PtIr3Ge2Si2 (Pm)

PtIr3Ge2Si2 was built from PtPd3Ge2Si2 (Pm; itself made from PdSi by substitution) by replacing Pd by Ir.

We optimised the atoms and lattice with plane-wave PBEsol in VASP, keeping the symmetry. For comparison we relaxed it with the machine-learned potential MACE-MPA-0.

Computing times, on virtual CPUs of a shared server
Method | k-points | One run
PBEsol (VASP) | 7×11×6 | 2.6 min on 2 CPUs
SCAN (VASP) | 7×11×6 | 3.7 min on 6 CPUs
MACE-MPA-0 | n/a | under 1 s on 1 CPU
One run is the wall time to compute the 8-atom cell from scratch, at fixed geometry with those k-points, plus any analysis of its bands, orbitals and charges, which differs between methods.

The density of states is a broadened average over interpolated bands, and can be 20% or more from the value at the Fermi level itself.

{"space_group": "Pm (No. 6)", "abc_angstrom": [5.517, 3.498, 6.198], "angles": [90, 90.38, 90], "sites": [["Si", "1a", 0.6915, 0, 0.0724], ["Si", "1a", 0.1758, 0, 0.4298], ["Ge", "1b", 0.3118, 0.5, 0.9185], ["Ge", "1b", 0.8189, 0.5, 0.5784], ["Ir", "1a", 0.5002, 0, 0.6982], ["Ir", "1a", 0.0007, 0, 0.8036], ["Ir", "1b", 0.0009, 0.5, 0.2071], ["Pt", "1b", 0.5002, 0.5, 0.2921]]}

Formation energy (eV/atom): PBEsol gives −0.570, MACE-MPA-0 gives −0.526
Volume per atom (Å³): PBEsol gives 14.95, MACE-MPA-0 gives 15.37
Bulk modulus (GPa): MACE-MPA-0 gives 196
Density of states within 0.4 eV of E_F (states/eV per atom): PBEsol gives 0.29

It has no band gap in PBEsol.

At 0 K, MACE-MPA-0 finds no imaginary vibration in a supercell of 64 atoms.